Relaxed structures: KZnF3

One point defect at a time was put into KZnF3: K vacancy; Zn vacancy; F interstitial. The perfect cell has 35 atoms. Its lattice was held, and the atoms relaxed.

A neutral K vacancy in KZnF3 (Pm-3m), 35-atom cell, spin-polarized, relaxed in r2SCAN:
{"group": "R-3", "cell": {"a": 15.14, "c": 7.009}, "sites": [["F", "9e", 0, 0.5, 0], ["F", "18f", 0.024, 0.6198, 0.3306], ["F", "18f", 0.0243, 0.1221, 0.3418], ["F", "18f", 0.074, 0.8529, 0.9991], ["K", "18f", 0.0464, 0.2356, 0.6706], ["Zn", "3b", 0, 0, 0.5], ["Zn", "18f", 0.047, 0.2357, 0.1658]]}

A neutral K vacancy in KZnF3 (Pm-3m), 35-atom cell, spin-polarized, relaxed in PBE (doubtful):
{"group": "R-3", "cell": {"a": 15.444, "c": 7.149}, "sites": [["F", "9e", 0, 0.5, 0], ["F", "18f", 0.0238, 0.6196, 0.331], ["F", "18f", 0.0244, 0.1223, 0.3421], ["F", "18f", 0.0738, 0.8528, 0.9995], ["K", "18f", 0.0463, 0.2354, 0.6705], ["Zn", "3b", 0, 0, 0.5], ["Zn", "18f", 0.047, 0.2355, 0.1656]]}

A neutral Zn vacancy in KZnF3 (Pm-3m), 35-atom cell, spin-polarized, relaxed in r2SCAN:
{"group": "R-3", "cell": {"a": 15.14, "c": 7.009}, "sites": [["F", "9e", 0, 0.5, 0], ["F", "18f", 0.0215, 0.6207, 0.3287], ["F", "18f", 0.0253, 0.1296, 0.3123], ["F", "18f", 0.0755, 0.8533, 0.9967], ["K", "3a", 0, 0, 0], ["K", "18f", 0.044, 0.2219, 0.6573], ["Zn", "18f", 0.0477, 0.2414, 0.1615]]}

A neutral Zn vacancy in KZnF3 (Pm-3m), 35-atom cell, spin-polarized, relaxed in PBE:
{"group": "R-3", "cell": {"a": 15.444, "c": 7.149}, "sites": [["F", "9e", 0, 0.5, 0], ["F", "18f", 0.0215, 0.6205, 0.3256], ["F", "18f", 0.0258, 0.1309, 0.3106], ["F", "18f", 0.0752, 0.8529, 0.9959], ["K", "3a", 0, 0, 0], ["K", "18f", 0.044, 0.2209, 0.6571], ["Zn", "18f", 0.048, 0.2418, 0.161]]}

A neutral F interstitial in KZnF3 (Pm-3m), 35-atom cell, spin-polarized, relaxed in r2SCAN:
36
Lattice="4.0464 -4.0464 -4.0464 -4.0464 0 -8.0928 8.0928 4.0464 0" pbc="T T T"
Zn 2.046 -2.033 -10.156
F 0 -2.023 -10.116
F 4.099 -2.016 -10.117
F 2.064 -0.036 -10.138
F 6.029 0.037 -10.094
Zn 6.047 2.033 -10.076
K 8.29 0.017 -8.311
K 3.923 0.008 -8.239
F 2.035 -1.994 -8.115
K -0.052 -0.008 -8.068
F 6.078 1.93 -8.053
F 2.024 2.023 -8.093
F 6.06 -1.958 -8.046
F 3.957 -2.289 -6.081
Zn 2.023 -2.023 -6.07
F 0.09 -1.758 -6.059
Zn 6.053 -1.685 -6.064
F 7.218 0.003 -6.128
F 10.059 -0.038 -6.111
F -1.964 0.062 -6.138
Zn 6.086 1.684 -6.075
F 4.027 2.305 -6.125
F 2.08 0.038 -6.028
F 4.92 -0.003 -6.011
Zn 2.081 2.038 -6.05
F 6.061 -1.929 -4.086
F 6.08 1.959 -4.094
F 2.012 -2.052 -4.025
K -0.001 -0.001 -4.046
K 8.217 -0.008 -3.9
K 3.849 -0.017 -3.828
F 1.964 -0.061 -1.954
F 4.066 1.741 -1.967
Zn 6.012 2.009 -2.043
F 8.041 2.017 -2.023
K 0.053 0.008 -0.025

A neutral F interstitial in KZnF3 (Pm-3m), 35-atom cell, spin-polarized, relaxed in PBE:
36
Lattice="4.1276 -4.1276 -4.1276 -4.1276 0 -8.2552 8.2552 4.1276 0" pbc="T T T"
Zn 2.087 -2.046 -10.367
F 2.116 -0.045 -10.361
F 0 -2.065 -10.319
F 4.192 -2.03 -10.318
F 6.138 0.044 -10.277
Zn 6.168 2.045 -10.272
K 8.483 0.024 -8.477
K 3.982 0.009 -8.392
F 2.076 -2.008 -8.274
F 2.065 2.064 -8.255
F 6.173 -2.008 -8.177
K -0.069 -0.005 -8.223
F 6.19 1.967 -8.184
F 10.265 -0.059 -6.257
F 7.372 0.007 -6.257
F -1.998 0.134 -6.269
F 4.013 -2.346 -6.199
Zn 2.065 -2.064 -6.191
F 0.116 -1.782 -6.184
Zn 6.187 -1.677 -6.19
Zn 6.194 1.679 -6.193
Zn 2.118 2.081 -6.166
F 4.086 2.371 -6.232
F 5.008 -0.006 -6.126
F 2.119 0.059 -6.126
F 6.192 -1.967 -4.199
F 6.21 2.008 -4.206
F 2.053 -2.12 -4.109
K 0 0 -4.128
K 8.401 -0.009 -3.992
K 3.9 -0.023 -3.904
Zn 6.137 2.047 -2.089
F 8.19 2.029 -2.066
F 1.998 -0.135 -1.986
F 4.169 1.759 -2.023
K 0.069 0.005 -0.032
